Trigonal CsKRbLaI6 from first principles

This crystal was modelled from CsRb2YI6 (R3) by replacing Y by La, then replacing 50% of the Rb by K in an ordered pattern.

Our DFT code relaxed the cell in HSE06, with our DFT code's soft PAW datasets, plane waves to 420 eV, Gaussian smearing of 0.02 eV. That geometry also served for the hybrid DD-PBE0+SOC (our DFT code). A copy was also relaxed with r2SCAN (our DFT code).

Computing times, on virtual CPUs of a shared AMD EPYC server
Method | k-points | One run
HSE06 (our DFT code) | 3×3×3 | 80 s on 4 CPUs
r2SCAN (our DFT code) | 3×3×3 | 61 s on 1 CPU
r2SCAN (Quantum ESPRESSO) | 3×3×3 | not given
mBEEF (VASP) | 3×3×3 | not given
DD-PBE0+SOC (our DFT code) | 2×2×2 | 2.2 min on 6 CPUs
One run is the wall time to compute the 10-atom cell from scratch, at fixed geometry with those k-points, plus any analysis of its bands, orbitals and charges, which differs between methods. One run of DD-PBE0+SOC (our DFT code) leaves out the run for its permittivity.

The formation energy's elemental references include the I2 molecule. DD-PBE0 is a dielectric-dependent global hybrid on PBE, whose share of exact exchange is 1/ε∞. By the cell's electronic permittivity in r2SCAN, 1/ε∞ is 35.8%.

data_CsKRbLaI6
_symmetry_space_group_name_H-M 'R3'
_symmetry_Int_Tables_number 146
_cell_length_a 8.968
_cell_length_b 8.968
_cell_length_c 24.153
_cell_angle_alpha 90
_cell_angle_beta 90
_cell_angle_gamma 120
loop_
_atom_site_label
_atom_site_fract_x
_atom_site_fract_y
_atom_site_fract_z
K1 0 0 0.1946
Rb1 0 0 0.7112
La1 0 0 0.5105
I1 0.3121 0.3794 0.2598
I2 0.0556 0.3508 0.1057
Cs1 0 0 0.995

Cs has 6 I at 3.79 to 3.97 Å; Rb has 6 I at 3.72 to 3.78 Å; K has 6 I at 3.52 to 3.63 Å.

Method | Band gap (eV) | Formation energy (eV/atom) | Volume per atom (Å³)
HSE06 | 4.77 | −1.778 | 56.07
r2SCAN | 3.70 | −1.890 | 55.00
DD-PBE0+SOC | 5.98 | n/a | n/a

Local-orbital LDA in the program CP2K disagrees on the volume per atom, giving 47.90 Å³.

At 0 K, HSE06 finds no imaginary vibration at the zone centre, though PBEsol in our DFT code finds a vibration that is very soft or unstable.